Relaxed structures: LiH3O2

One point defect at a time was put into LiH3O2: H vacancy (site 1 of 2); H vacancy (site 2 of 2); O vacancy (4-fold site). The perfect cell has 48 atoms. Its lattice was held, and the atoms relaxed.

LiH3O2 (C2/m), relaxed in rVV10 (our DFT code):
{"group": "C2/m", "cell": {"a": 7.41, "b": 8.318, "c": 3.152, "beta": 110.09}, "sites": [["H", "4i", 0.2363, 0, 0.8178], ["H", "8j", 0.1128, 0.3668, 0.6402], ["Li", "4g", 0, 0.1517, 0], ["O", "4h", 0, 0.2917, 0.5], ["O", "4i", 0.2143, 0, 0.1064]]}

A neutral H vacancy (site 1 of 2) in LiH3O2 (C2/m), 48-atom cell, spin-polarized, relaxed in HSE06+D3 (VASP):
47
Lattice="-1.4881 -4.0961 -5.8701 -1.4881 4.0961 -5.8701 7.2692 0 0.0454" pbc="T T T"
O -1.502 -0.038 -11.454
H 2.386 0.041 -11.126
H 0.803 -1.072 -9.823
H 0.821 1.085 -9.847
O 1.832 0.041 -9.076
H -1.904 0.297 -9.06
Li 3.274 -1.195 -8.737
Li 3.27 1.317 -8.704
O 4.761 0.124 -8.282
H 1.356 0.048 -8.234
H -1.583 -1.064 -7.662
O -1.016 1.684 -7.362
O 2.708 -2.378 -7.308
O -0.922 -1.716 -7.296
O 2.664 2.439 -7.27
H -0.43 0.962 -6.993
H 3.369 -2.996 -6.867
H -0.234 -1.115 -6.873
H 3.335 3.05 -6.847
H 4.112 0.12 -6.307
O 0.687 -0.005 -6.174
Li -1.466 -2.862 -5.837
Li 2.171 -1.22 -5.84
Li 2.132 1.264 -5.831
Li 5.748 2.845 -5.811
O 3.608 0.036 -5.484
H 0.214 0.036 -5.332
H 0.974 -3.049 -4.853
H 4.588 -1.069 -4.77
H 0.942 3.029 -4.802
H 4.568 1.124 -4.714
O 1.62 -2.423 -4.408
O 1.609 2.419 -4.355
O 5.263 -1.679 -4.347
O 5.259 1.733 -4.318
H 5.927 -1.052 -3.931
H 5.929 1.107 -3.907
H 2.981 -0.01 -3.443
O -0.386 0.022 -3.237
Li 1.034 -1.269 -2.964
Li 1.078 1.248 -2.905
O 2.514 -0.012 -2.597
H 6.43 0.006 -2.339
H 3.521 1.113 -1.857
H 3.479 -1.052 -1.836
H 1.918 -0.028 -0.573
O 5.807 0.03 -0.245

A neutral H vacancy (site 1 of 2) in LiH3O2 (C2/m), 48-atom cell, spin-polarized, relaxed in rVV10 (our DFT code):
47
Lattice="-1.5098 -4.1592 -5.9284 -1.5098 4.1592 -5.9284 7.41 0 0.0368" pbc="T T T"
O -1.528 -0.037 -11.577
H 2.451 0.04 -11.247
H 0.823 -1.1 -9.931
H 0.842 1.103 -9.945
O 1.884 0.039 -9.16
H -1.937 0.323 -9.143
Li 3.321 -1.226 -8.832
Li 3.326 1.343 -8.805
O 4.827 0.123 -8.4
H 1.39 0.05 -8.315
H -1.599 -1.093 -7.732
O 2.768 -2.411 -7.379
O -0.924 -1.745 -7.371
O -1.029 1.752 -7.432
O 2.727 2.467 -7.346
H -0.446 1.017 -7.081
H 3.441 -3.042 -6.948
H -0.226 -1.131 -6.949
H 3.411 3.088 -6.928
H 4.201 0.124 -6.371
O 0.736 -0.025 -6.232
Li -1.486 -2.909 -5.9
Li 2.231 -1.244 -5.895
Li 2.177 1.275 -5.897
Li 5.866 2.879 -5.892
O 3.678 0.038 -5.547
H 0.237 0.024 -5.392
H 1.006 -3.086 -4.895
H 0.966 3.063 -4.851
H 4.69 -1.094 -4.82
H 4.664 1.155 -4.76
O 1.659 -2.453 -4.447
O 5.375 -1.715 -4.4
O 5.365 1.774 -4.363
O 1.643 2.444 -4.405
H 6.054 -1.079 -3.988
H 6.049 1.137 -3.959
H 3.043 -0.004 -3.478
O -0.375 0.025 -3.273
Li 1.058 -1.29 -2.977
Li 1.103 1.264 -2.938
O 2.559 -0.003 -2.627
H 6.564 -0.001 -2.379
H 3.593 1.13 -1.869
H 3.553 -1.073 -1.846
H 1.951 -0.036 -0.584
O 5.935 0.031 -0.25

A neutral H vacancy (site 1 of 2) in LiH3O2 (C2/m), 48-atom cell, spin-polarized, relaxed in r2SCAN+D3(BJ) (our DFT code):
47
Lattice="-1.5049 -4.0982 -5.9116 -1.5049 4.0982 -5.9116 7.2428 0 0.0731" pbc="T T T"
O -1.535 -0.044 -11.551
H 2.312 0.046 -11.173
H 0.755 -1.067 -9.874
H 0.774 1.073 -9.893
H -1.901 0.304 -9.153
O 1.787 0.043 -9.098
Li 3.221 -1.202 -8.775
Li 3.219 1.331 -8.749
O 4.72 0.132 -8.362
H 1.298 0.052 -8.264
H -1.587 -1.062 -7.719
O -1.068 1.688 -7.417
O 2.672 -2.387 -7.338
O -0.934 -1.712 -7.342
O 2.626 2.445 -7.301
H -0.495 0.964 -7.051
H 3.326 -3.01 -6.889
H -0.252 -1.107 -6.904
H 3.289 3.061 -6.868
H 4.105 0.132 -6.339
O 0.662 -0.017 -6.185
Li -1.479 -2.861 -5.88
Li 2.149 -1.227 -5.863
Li 2.097 1.264 -5.86
Li 5.7 2.836 -5.834
O 3.584 0.041 -5.529
H 0.173 0.026 -5.353
H 0.962 -3.061 -4.884
H 4.561 -1.062 -4.791
H 0.926 3.034 -4.834
H 4.535 1.124 -4.728
O 1.598 -2.433 -4.425
O 5.229 -1.674 -4.356
O 1.586 2.424 -4.375
O 5.221 1.735 -4.32
H 5.889 -1.046 -3.928
H 5.886 1.105 -3.9
H 2.984 -0.014 -3.462
O -0.402 0.025 -3.239
Li 1.016 -1.279 -2.968
Li 1.067 1.249 -2.918
O 2.502 -0.015 -2.624
H 6.373 0.004 -2.32
H 3.509 1.102 -1.855
H 3.464 -1.044 -1.835
H 1.931 -0.036 -0.579
O 5.78 0.034 -0.2

A neutral H vacancy (site 2 of 2) in LiH3O2 (C2/m), 48-atom cell, spin-polarized, relaxed in HSE06+D3 (VASP):
47
Lattice="-1.4881 -4.0961 -5.8701 -1.4881 4.0961 -5.8701 7.2692 0 0.0454" pbc="T T T"
O -1.504 0.029 -11.39
H 2.34 -0.099 -11.213
H 0.765 1.084 -9.903
H -2.173 -0.026 -9.33
O 1.691 -0.106 -9.236
Li 3.183 -1.296 -8.815
Li 3.178 1.216 -8.783
H 1.087 -0.277 -8.503
O 4.621 -0.019 -8.443
H -1.639 -1.063 -7.719
H -1.621 1.093 -7.74
O 2.677 -2.395 -7.302
O -0.95 -1.651 -7.288
O -0.938 1.698 -7.339
O 2.681 2.384 -7.333
H 3.353 -3.005 -6.88
H -0.273 1.087 -6.892
H 3.374 2.991 -6.937
H -0.304 -1.025 -6.842
H 4.066 -0.018 -6.393
O 0.685 0.059 -6.107
Li 2.137 -1.212 -5.856
Li -1.459 2.856 -5.862
Li 5.769 -2.852 -5.809
Li 2.193 1.274 -5.837
O 3.622 -0.008 -5.535
H 0.241 0.051 -5.248
H 0.904 -2.96 -4.822
H 4.572 -1.076 -4.782
H 4.606 1.068 -4.803
H 1.101 3.155 -4.701
O 1.593 -2.36 -4.398
O 5.278 1.679 -4.379
O 5.231 -1.695 -4.342
O 1.688 2.433 -4.332
H 5.906 -1.09 -3.922
H 5.95 1.072 -3.943
H 2.999 0.016 -3.439
O -0.355 0.031 -3.227
Li 1.081 -1.228 -2.919
Li 1.125 1.289 -2.861
O 2.545 -0.001 -2.586
H 6.448 0.029 -2.334
H 3.499 -1.087 -1.874
H 3.5 1.075 -1.848
H 1.945 -0.011 -0.491
O 5.821 -0.015 -0.295

A neutral H vacancy (site 2 of 2) in LiH3O2 (C2/m), 48-atom cell, spin-polarized, relaxed in rVV10 (our DFT code):
47
Lattice="-1.5098 -4.1592 -5.9284 -1.5098 4.1592 -5.9284 7.41 0 0.0368" pbc="T T T"
O -1.545 0.048 -11.513
H 2.399 -0.104 -11.335
H 0.789 1.114 -10.012
H -2.202 -0.026 -9.428
O 1.772 -0.104 -9.308
Li 3.273 -1.321 -8.902
Li 3.275 1.249 -8.873
H 1.123 -0.307 -8.605
O 4.714 -0.016 -8.546
H -1.653 -1.081 -7.796
H -1.634 1.122 -7.811
O 2.734 -2.423 -7.378
O -0.96 -1.685 -7.367
O -0.942 1.737 -7.41
O 2.742 2.408 -7.414
H 3.419 -3.045 -6.959
H -0.266 1.117 -6.964
H 3.443 3.027 -7.018
H -0.307 -1.051 -6.917
H 4.147 -0.017 -6.461
O 0.716 0.056 -6.166
Li 5.877 -2.893 -5.883
Li 2.185 -1.228 -5.915
Li 2.242 1.302 -5.885
Li -1.477 2.905 -5.918
O 3.683 -0.008 -5.6
H 0.258 0.059 -5.301
H 0.926 -3.006 -4.866
H 4.699 1.094 -4.851
H 4.666 -1.096 -4.831
H 1.143 3.166 -4.737
O 1.625 -2.393 -4.444
O 5.338 -1.727 -4.398
O 5.383 1.714 -4.431
O 1.724 2.429 -4.384
H 6.024 -1.11 -3.98
H 6.065 1.094 -4.003
H 3.054 0.023 -3.472
O -0.352 0.022 -3.258
Li 1.106 -1.243 -2.949
Li 1.149 1.311 -2.91
O 2.583 -0.002 -2.615
H 6.577 0.025 -2.369
H 3.568 -1.114 -1.889
H 3.565 1.101 -1.862
H 1.969 0.001 -0.499
O 5.941 -0.018 -0.303

A neutral H vacancy (site 2 of 2) in LiH3O2 (C2/m), 48-atom cell, spin-polarized, relaxed in r2SCAN+D3(BJ) (our DFT code):
47
Lattice="-1.5049 -4.0982 -5.9116 -1.5049 4.0982 -5.9116 7.2428 0 0.0731" pbc="T T T"
O -1.543 0.037 -11.491
H 2.257 -0.111 -11.262
H 0.707 1.083 -9.957
H -2.178 -0.031 -9.412
O 1.643 -0.111 -9.24
Li 3.143 -1.31 -8.853
Li 3.14 1.223 -8.827
H 1.019 -0.285 -8.524
O 4.576 -0.022 -8.505
H -1.653 -1.052 -7.781
H -1.635 1.088 -7.801
O -0.961 1.695 -7.388
O 2.645 2.386 -7.37
O 2.637 -2.403 -7.334
O -0.972 -1.643 -7.337
H 3.331 2.997 -6.963
H 3.305 -3.014 -6.899
H -0.337 -1.016 -6.877
H -0.301 1.085 -6.928
H 4.051 -0.022 -6.429
O 0.654 0.066 -6.124
Li 2.103 -1.216 -5.883
Li 2.168 1.285 -5.856
Li -1.473 2.854 -5.903
Li 5.719 -2.85 -5.827
O 3.592 -0.011 -5.579
H 0.198 0.059 -5.272
H 0.878 -2.97 -4.86
H 4.542 -1.068 -4.802
H 4.578 1.057 -4.823
H 1.119 3.157 -4.713
O 1.559 -2.364 -4.42
O 5.196 -1.69 -4.351
O 5.241 1.673 -4.389
O 1.692 2.432 -4.346
H 5.862 -1.081 -3.921
H 5.907 1.064 -3.942
H 2.999 0.017 -3.459
O -0.372 0.037 -3.228
Li 1.062 -1.228 -2.934
Li 1.114 1.3 -2.883
O 2.532 -0.004 -2.613
H 6.389 0.037 -2.317
H 3.486 -1.082 -1.879
H 3.483 1.067 -1.851
H 1.955 -0.005 -0.5
O 5.788 -0.02 -0.25

A neutral O vacancy (4-fold site) in LiH3O2 (C2/m), 48-atom cell, relaxed in HSE06+D3 (VASP):
{"group": "C2", "cell": {"a": 12.112, "b": 8.192, "c": 7.269, "beta": 104.58}, "sites": [["H", "4c", 0.0111, 0.6665, 0.9563], ["H", "4c", 0.0328, 0.0047, 0.9164], ["H", "4c", 0.0351, 0.2485, 0.4212], ["H", "4c", 0.0366, 0.5103, 0.4234], ["H", "4c", 0.07, 0.3764, 0.837], ["H", "4c", 0.0746, 0.8802, 0.3373], ["H", "4c", 0.1514, 0.8576, 0.9135], ["H", "4c", 0.1725, 0.3737, 0.411], ["H", "4c", 0.2097, 0.5126, 0.8219], ["H", "4c", 0.2101, 0.7556, 0.3233], ["H", "4c", 0.2111, 0.2527, 0.8246], ["H", "4c", 0.2134, 0.0133, 0.3251], ["Li", "4c", 0.1227, 0.7317, 0.6222], ["Li", "4c", 0.1237, 0.2203, 0.1192], ["Li", "4c", 0.1263, 0.0342, 0.623], ["Li", "4c", 0.1451, 0.516, 0.1335], ["O", "2a", 0, 0.0796, 0], ["O", "2b", 0, 0.1748, 0.5], ["O", "2b", 0, 0.5841, 0.5], ["O", "4c", 0.0938, 0.8863, 0.801], ["O", "4c", 0.1019, 0.3782, 0.3129], ["O", "4c", 0.1437, 0.3793, 0.927], ["O", "4c", 0.149, 0.8816, 0.4276], ["O", "4c", 0.2478, 0.6796, 0.2473], ["O", "4c", 0.2479, 0.588, 0.7491]]}

A neutral O vacancy (4-fold site) in LiH3O2 (C2/m), 48-atom cell, relaxed in rVV10 (our DFT code):
{"group": "C2", "cell": {"a": 12.235, "b": 8.318, "c": 7.41, "beta": 104.57}, "sites": [["H", "4c", 0.0116, 0.67, 0.9571], ["H", "4c", 0.0321, 0.0056, 0.9167], ["H", "4c", 0.0345, 0.2471, 0.4212], ["H", "4c", 0.0358, 0.511, 0.4233], ["H", "4c", 0.0705, 0.3769, 0.8377], ["H", "4c", 0.0751, 0.8797, 0.338], ["H", "4c", 0.1508, 0.8572, 0.9124], ["H", "4c", 0.1721, 0.3736, 0.4103], ["H", "4c", 0.2104, 0.5133, 0.8222], ["H", "4c", 0.2107, 0.7544, 0.3233], ["H", "4c", 0.2119, 0.2518, 0.8248], ["H", "4c", 0.214, 0.0141, 0.3251], ["Li", "4c", 0.1228, 0.7316, 0.6223], ["Li", "4c", 0.1239, 0.2206, 0.1192], ["Li", "4c", 0.1264, 0.0335, 0.6232], ["Li", "4c", 0.145, 0.5156, 0.1334], ["O", "2a", 0, 0.0807, 0], ["O", "2b", 0, 0.1731, 0.5], ["O", "2b", 0, 0.585, 0.5], ["O", "4c", 0.0942, 0.8859, 0.7993], ["O", "4c", 0.1022, 0.3777, 0.3112], ["O", "4c", 0.1437, 0.3794, 0.9291], ["O", "4c", 0.1489, 0.8814, 0.4296], ["O", "4c", 0.2477, 0.6783, 0.2471], ["O", "4c", 0.2479, 0.5889, 0.7492]]}

A neutral O vacancy (4-fold site) in LiH3O2 (C2/m), 48-atom cell, relaxed in r2SCAN+D3(BJ) (our DFT code):
{"group": "C2", "cell": {"a": 12.2, "b": 8.196, "c": 7.243, "beta": 104.86}, "sites": [["H", "4c", 0.0115, 0.6691, 0.9565], ["H", "4c", 0.034, 0.0033, 0.9184], ["H", "4c", 0.0357, 0.2491, 0.4224], ["H", "4c", 0.0372, 0.5095, 0.4248], ["H", "4c", 0.0694, 0.376, 0.833], ["H", "4c", 0.0731, 0.8806, 0.3337], ["H", "4c", 0.1543, 0.8581, 0.9189], ["H", "4c", 0.1734, 0.3736, 0.4148], ["H", "4c", 0.2093, 0.7569, 0.3225], ["H", "4c", 0.2095, 0.5112, 0.8203], ["H", "4c", 0.2107, 0.254, 0.8227], ["H", "4c", 0.2125, 0.0122, 0.3241], ["Li", "4c", 0.123, 0.7312, 0.6229], ["Li", "4c", 0.1237, 0.2198, 0.1191], ["Li", "4c", 0.1265, 0.0346, 0.6235], ["Li", "4c", 0.1452, 0.5166, 0.133], ["O", "2a", 0, 0.0786, 0], ["O", "2b", 0, 0.175, 0.5], ["O", "2b", 0, 0.5837, 0.5], ["O", "4c", 0.0976, 0.8861, 0.8045], ["O", "4c", 0.1039, 0.3779, 0.3143], ["O", "4c", 0.1422, 0.3787, 0.9254], ["O", "4c", 0.1464, 0.8817, 0.4264], ["O", "4c", 0.2478, 0.6807, 0.2481], ["O", "4c", 0.2481, 0.587, 0.7487]]}
